LuV4Sn2 (Pnnm)

The starting structure is that of LuFe4Ge2 (Pnnm), with Fe replaced by V, and Ge replaced by Sn.

VASP relaxed the atoms and the lattice in PBE, with PBE PAW potentials (V_pv, Sn_d, Lu_3), a 520 eV cutoff, Gaussian smearing of 0.1 eV and 4×4×6 k-points along the computed cell's own vectors. The spins are collinear and spin–orbit coupling is left out, so no moment has an orbital part. An atom's moment is the part within a sphere round it, so the atoms' moments needn't add up to the cell's. In a test, such moments on V to Ni lay typically 0.2 to 0.4 μB from measured ordered moments. In a test, a search of spin orders like the one below ended with antiparallel spins for three in four known antiferromagnets, and with parallel ones for seven in eight ferromagnets.

Computing times, on virtual CPUs of a shared Intel Xeon server
Method | k-points | Work | Runs | Total CPU time
PBE (VASP) | 4×4×6 | 1 cell of 14 atoms, relaxed | 14 | 26 h
A total includes any relaxation, mostly from another method's geometry, and further runs for band edges, spin states, other properties or references, whose cells and meshes can differ.

The PBE formation energy is against the pure elements, each relaxed by the same method, and has no fitted corrections. In a test on known compounds, such values lay typically 0.05 eV per atom from measured enthalpies, and over 0.18 in one case of ten. It doesn't show whether the crystal is stable against other compounds.

The crystal is orthorhombic, Pnnm (No. 58), with a = 7.572 Å, b = 7.621 Å, c = 4.558 Å. These and the sites are of the conventional cell, and the computed one has 14 atoms.

Element | Site | Position | Spin moment in PBE (μB)
V | 4g | 0.1123, 0.4075, 0 | 0.28
V | 4g | 0.3930, 0.1051, 0 | 0.54
Sn | 4g | 0.2066, 0.7903, 0 | 0.00
Lu | 2b | 0, 0, 1/2 | 0.10

Property | Method and value
Net spin moment of the 14-atom cell | PBE gives 4.14 μB
Formation energy | PBE gives −0.028 eV/atom
Volume | PBE gives 18.79 Å³ per atom

In PBE the state given has parallel spins, and no gap or one of under 0.1 eV. Its spins started with sizes of 2.5 μB on V. The crystal was first relaxed from a start with parallel spins, and two other patterns of signs were then tried at that geometry. The first state is the one given. The nearest other had antiparallel spins that cancel, and lay 4 meV per atom of V above it. So small a difference leaves the true order open. The relaxation kept the symmetry of the atoms and their starting spins. Any distortions of under 0.02 Å were then averaged out.